Relaxed structures: BaFe2S4

In BaFe2S4, one Fe atom in 8 was replaced by Co, Ni or Zn. All runs used one cell of 28 atoms, in which the atoms and the lattice relaxed.

BaFe2S4 (P63), spin-polarized, relaxed in PBEsol (VASP):
{"group": "P6_3", "cell": {"a": 5.981, "c": 10.954}, "sites": [["Ba", "2a", 0, 0, 0.25], ["Fe", "2b", "1/3", "2/3", 0.0552], ["Fe", "2b", "1/3", "2/3", 0.4447], ["S", "2b", "1/3", "2/3", 0.25], ["S", "6c", 0.0001, 0.6916, 0.5]]}

Co substituting for Fe in BaFe2S4 (P63), 1 in 8, spin-polarized, relaxed in PBEsol (VASP):
28
Lattice="2.9758 5.1542 0 2.9758 -5.1542 0 0 0 -21.9175" pbc="T T T"
Fe 2.976 1.718 -21.305
Ba 0 0 -19.17
S 2.976 1.718 -19.172
Fe 2.976 1.718 -17.038
S 2.06 -3.569 -16.424
S 1.83 0 -16.424
S 2.061 3.569 -16.424
Fe 2.976 -1.718 -15.814
S 2.976 -1.718 -13.681
Ba 0 0 -13.663
Fe 2.976 -1.718 -11.559
S 4.093 0.012 -10.958
S 0.94 1.603 -10.958
S 3.894 3.539 -10.958
Co 2.976 1.718 -10.332
Ba 0 0 -8.234
S 2.976 1.718 -8.236
Fe 2.976 1.718 -6.122
S 1.836 0.004 -5.498
S 5.03 1.588 -5.498
S 2.061 3.562 -5.498
Fe 2.976 -1.718 -4.881
S 2.976 -1.718 -2.75
Ba 0 0 -2.749
Fe 2.976 -1.718 -0.617
S 0.915 -1.585 -0.002
S 4.121 0 -0.002
S 0.915 1.585 -0.002

Ni substituting for Fe in BaFe2S4 (P63), 1 in 8, spin-polarized, relaxed in PBEsol (VASP):
28
Lattice="2.9736 5.1504 0 2.9736 -5.1504 0 0 0 -21.9028" pbc="T T T"
Fe 2.974 1.717 -21.296
S 2.974 1.717 -19.164
Ba 0 0 -19.142
Fe 2.974 1.717 -17.028
S 2.059 -3.565 -16.412
S 1.83 0 -16.412
S 2.058 3.565 -16.412
Fe 2.974 -1.717 -15.791
S 2.974 -1.717 -13.661
Ba 0 0 -13.656
Fe 2.974 -1.717 -11.522
S 3.875 -3.572 -10.931
S 0.916 -1.57 -10.931
S 4.129 -0.009 -10.931
Ni 2.974 1.717 -10.361
Ba 0 0 -8.238
S 2.974 1.717 -8.243
Fe 2.974 1.717 -6.135
S 1.84 0.011 -5.498
S 5.018 1.588 -5.498
S 2.063 3.552 -5.498
Fe 2.974 -1.717 -4.887
S 2.974 -1.717 -2.759
Ba 0 0 -2.735
Fe 2.974 -1.717 -0.624
S 3.885 -3.566 -0.006
S 0.916 -1.581 -0.006
S 4.12 -0.003 -0.006

Zn substituting for Fe in BaFe2S4 (P63), 1 in 8, spin-polarized, relaxed in PBEsol (VASP) (doubtful):
28
Lattice="2.9909 5.1805 0 2.9909 -5.1805 0 0 0 -22.0757" pbc="T T T"
S 4.137 0.001 -22.057
S 0.923 1.597 -22.057
S 3.912 3.582 -22.057
Fe 2.991 1.727 -21.451
Ba 0 0 -19.33
S 2.991 1.727 -19.318
Fe 2.991 1.727 -17.187
S 2.07 -3.583 -16.585
S 5.059 -1.596 -16.585
S 1.844 -0.001 -16.585
Fe 2.991 -1.727 -15.989
S 2.991 -1.727 -13.856
Ba 0 0 -13.83
Fe 2.991 -1.727 -11.718
S 3.756 -3.624 -11.06
S 0.966 -1.441 -11.06
S 4.251 -0.116 -11.06
Zn 2.991 1.727 -10.599
S 2.991 1.727 -8.269
Ba 0 0 -8.169
Fe 2.991 1.727 -6.107
S 1.865 0.002 -5.458
S 5.048 1.614 -5.458
S 2.06 3.565 -5.458
Fe 2.991 -1.727 -4.844
S 2.991 -1.727 -2.715
Ba 0 0 -2.726
Fe 2.991 -1.727 -0.584
